Relaxed structures: BaAl2ZrO6

Hydrostatic pressure was applied to BaAl2ZrO6. The atoms and the lattice relaxed at each pressure.

BaAl2ZrO6 (P4/mmm), at 2.5 GPa, relaxed in PBEsol (VASP):
{"group": "P4/mmm", "cell": {"a": 3.73, "c": 7.427}, "sites": [["Al", "2g", 0, 0, 0.2427], ["Ba", "1d", 0.5, 0.5, 0.5], ["O", "1a", 0, 0, 0], ["O", "1b", 0, 0, 0.5], ["O", "4i", 0, 0.5, 0.2123], ["Zr", "1c", 0.5, 0.5, 0]]}

BaAl2ZrO6 (P4/mmm), at 5 GPa, relaxed in PBEsol (VASP):
{"group": "P4/mmm", "cell": {"a": 3.716, "c": 7.396}, "sites": [["Al", "2g", 0, 0, 0.2432], ["Ba", "1d", 0.5, 0.5, 0.5], ["O", "1a", 0, 0, 0], ["O", "1b", 0, 0, 0.5], ["O", "4i", 0, 0.5, 0.2126], ["Zr", "1c", 0.5, 0.5, 0]]}

BaAl2ZrO6 (P4/mmm), at 10 GPa, relaxed in PBEsol (VASP):
{"group": "P4/mmm", "cell": {"a": 3.691, "c": 7.34}, "sites": [["Al", "2g", 0, 0, 0.244], ["Ba", "1d", 0.5, 0.5, 0.5], ["O", "1a", 0, 0, 0], ["O", "1b", 0, 0, 0.5], ["O", "4i", 0, 0.5, 0.2132], ["Zr", "1c", 0.5, 0.5, 0]]}
